Relaxed structures: PtNiSi2

Films of PtNiSi2 with (010) faces were cut to different thicknesses. Each has the bulk's composition, and bare surfaces. Indices refer to the conventional cell of the ordered crystal (Pmc21). The in-plane lattice was held at the bulk's, and all atoms relaxed.

The (010) surface of PtNiSi2 (Pmc21), 5.8 Å film, relaxed in r2SCAN (VASP):
8
Lattice="5.3817 0 0 0 3.4441 0 0 0 17.9772" pbc="T T F"
Pt 5.212 1.722 6.719
Si 3.697 0 7.151
Si 1.807 1.722 7.964
Ni 0.048 0 8.769
Ni 2.739 0 9.209
Si 4.497 1.722 10.013
Si 1.006 0 10.827
Pt 2.521 1.722 11.258

The (010) surface of PtNiSi2 (Pmc21), 11.6 Å film, relaxed in r2SCAN (VASP):
16
Lattice="5.3817 0 0 0 3.4441 0 0 0 23.7559" pbc="T T F"
Pt 5.178 1.722 6.714
Si 3.641 0 7.134
Si 1.788 1.722 7.964
Ni 0.06 0 8.706
Ni 2.727 0 9.257
Si 4.415 1.722 9.815
Si 0.988 0 10.768
Pt 2.73 1.722 11.501
Pt 0.039 1.722 12.255
Si 3.679 0 12.988
Si 1.725 1.722 13.941
Ni 0.036 0 14.499
Ni 2.751 0 15.05
Si 4.479 1.722 15.792
Si 0.95 0 16.621
Pt 2.487 1.722 17.042

The (010) surface of PtNiSi2 (Pmc21), 17.3 Å film, relaxed in r2SCAN (VASP):
24
Lattice="5.3817 0 0 0 3.4441 0 0 0 29.5345" pbc="T T F"
Pt 5.17 1.722 6.69
Si 3.624 0 7.094
Si 1.787 1.722 7.919
Ni 0.042 0 8.679
Ni 2.711 0 9.222
Si 4.401 1.722 9.783
Si 0.976 0 10.742
Pt 2.719 1.722 11.467
Pt 0.03 1.722 12.243
Si 3.664 0 12.961
Si 1.741 1.722 13.903
Ni 0.044 0 14.467
Ni 2.735 0 15.067
Si 4.432 1.722 15.631
Si 0.973 0 16.573
Pt 2.721 1.722 17.292
Pt 0.028 1.722 18.067
Si 3.667 0 18.793
Si 1.71 1.722 19.751
Ni 0.02 0 20.312
Ni 2.733 0 20.856
Si 4.478 1.722 21.615
Si 0.933 0 22.44
Pt 2.479 1.722 22.845
